Computed properties of Pd4Al3Pb (R3)

This crystal was built from Pd4Al3Ge (R3) by replacing Ge by Pb.

Structure relaxed by r2SCAN in the program VASP. Relaxed separately: PBE (VASP) and the machine-learned potential PET-MAD-S 1.6.

Computing times, on virtual CPUs of a shared server
Method | k-points | One run
r2SCAN (VASP) | 7×7×7 | not given
r2SCAN (GPAW) | 7×7×7 | 3.1 min on 8 CPUs
PBE (VASP) | 7×7×7 | not given
SCAN (VASP) | 7×7×7 | not given
PET-MAD-S 1.6 | n/a | under 1 s on 1 CPU
One run is the wall time to compute the 8-atom cell from scratch, at fixed geometry with those k-points, plus any analysis of its bands, orbitals and charges, which differs between methods.

The density of states is a broadened average over interpolated bands, and can be 20% or more from the value at the Fermi level itself.

{"space_group": "R3 (No. 146, hexagonal axes)", "abc_angstrom": [7.074, 7.074, 8.852], "angles": [90, 90, 120], "sites": [["Al", "9b", 0.0441, 0.2621, 0.1142], ["Pb", "3a", 0, 0, 0.65], ["Pd", "3a", 0, 0, 0.3405], ["Pd", "9b", 0.6569, 0.0805, 0.2225]]}

Property | r2SCAN | PBE | PET-MAD-S 1.6
Formation energy (eV/atom) | −0.649 | −0.626 | −0.658
Volume per atom (Å³) | 15.98 | 16.42 | 15.95
Bulk modulus (GPa) | n/a | n/a | 127
Density of states at E_F (states/eV per atom) | 0.20 | 0.21 | n/a

It has no band gap in r2SCAN.

At 0 K, PET-MAD-S 1.6 finds no imaginary vibration in a supercell of 64 atoms.